Crystal record: Zn2NbVO7 (Ima2)

The starting structure is that of Cd2Nb2O7 (Ima2), with the Nb on one of its sites replaced by V, and Cd replaced by Zn.

Method
VASP relaxed the atoms and the lattice in PBE+U, with PBE PAW potentials (O, V_pv, Zn, Nb_pv), a 520 eV cutoff, Gaussian smearing of 0.05 eV, U = 3.25 eV on V d and 4×4×4 k-points along the computed cell's own vectors. r2SCAN was run once at that geometry, with no U, from the same starting spins. The spins are collinear and spin–orbit coupling is left out, so no moment has an orbital part. An atom's moment is the part within a sphere round it, so the atoms' moments needn't add up to the cell's.

Computing times, on virtual CPUs of a shared Intel Xeon server
Method | k-points | Work | Runs | Total CPU time
PBE+U (VASP) | 4×4×4 | 1 cell of 22 atoms, relaxed | 3 | 80 min
r2SCAN (VASP) | 4×4×4 | 1 cell of 22 atoms, fixed geometry | 1 | 65 min
A total includes any relaxation, mostly from another method's geometry, and further runs for band edges, spin states, other properties or references, whose cells and meshes can differ.

A machine-learned potential finds that the relaxed structure, once disturbed, distorts and gains about 12 meV per atom or more. The PBE+U formation energy is against the pure elements, each relaxed by the same method but with no U on V. It includes the fitted corrections of Wang et al. (2021) that the Materials Project uses: −0.687 eV for each O and −1.700 eV for each V. In a test on known compounds, such values lay typically 0.05 eV per atom from measured enthalpies, and over 0.18 in one case of ten. It doesn't show whether the crystal is stable against other compounds.

Structure
The crystal is orthorhombic (Ima2). Its 22-atom cell in extended XYZ format, in Å:
22
Lattice="-3.5475 5.1592 3.8639 3.5475 -5.1592 3.8639 3.5475 5.1592 -3.8639" pbc="T T T"
O 3.16 -1.345 1.642
O 1.774 4.287 -0.202
O 1.774 4.377 4.107
O 1.774 -1.978 4.034
O 3.935 3.814 -2.222
O -0.506 3.836 2.501
O 0.506 6.482 2.501
O 1.774 0.872 3.662
O -0.506 1.323 6.365
O 1.774 7.137 0.17
O 3.935 1.345 1.642
O 4.054 3.836 2.501
O -0.388 1.345 1.642
O 1.774 0.782 0.243
V -1.774 2.609 5.581
V 5.321 2.55 1.717
Zn 1.774 1.772 1.967
Zn 0 0 3.457
Zn 3.548 0 3.457
Zn 1.774 3.387 -1.897
Nb 0 0 7.545
Nb 0 5.159 3.682

Spin moments in μB, in the same order of atoms:
PBE+U: 0.00 0.00 0.00 0.00 0.00 0.00 0.00 0.00 0.00 0.00 0.00 0.00 0.00 0.00 0.00 0.00 0.00 0.00 0.00 0.00 0.00 0.00
r2SCAN: 0.00 0.00 0.00 0.00 0.00 0.00 0.00 0.00 0.00 0.00 0.00 0.00 0.00 0.00 0.00 0.00 0.00 0.00 0.00 0.00 0.00 0.00

Results
Net spin moment of the 22-atom cell: PBE+U gives 0.00 μB, r2SCAN gives 0.00 μB
Formation energy: PBE+U gives −2.218 eV/atom
Volume: PBE+U gives 12.86 Å³ per atom

In PBE+U the state given has no atom with a moment of 0.1 μB or more, and a gap at the computed k-points. Its spins started with sizes of 3 μB on V and 0.6 μB on Nb. The crystal was first relaxed from a start with parallel spins, and one other pattern of signs was then tried at that geometry. That ended with much the same moments as the first. An order that wasn't tried may lie lower. The relaxation kept the symmetry of the atoms and their starting spins. Any distortions of under 0.02 Å were then averaged out.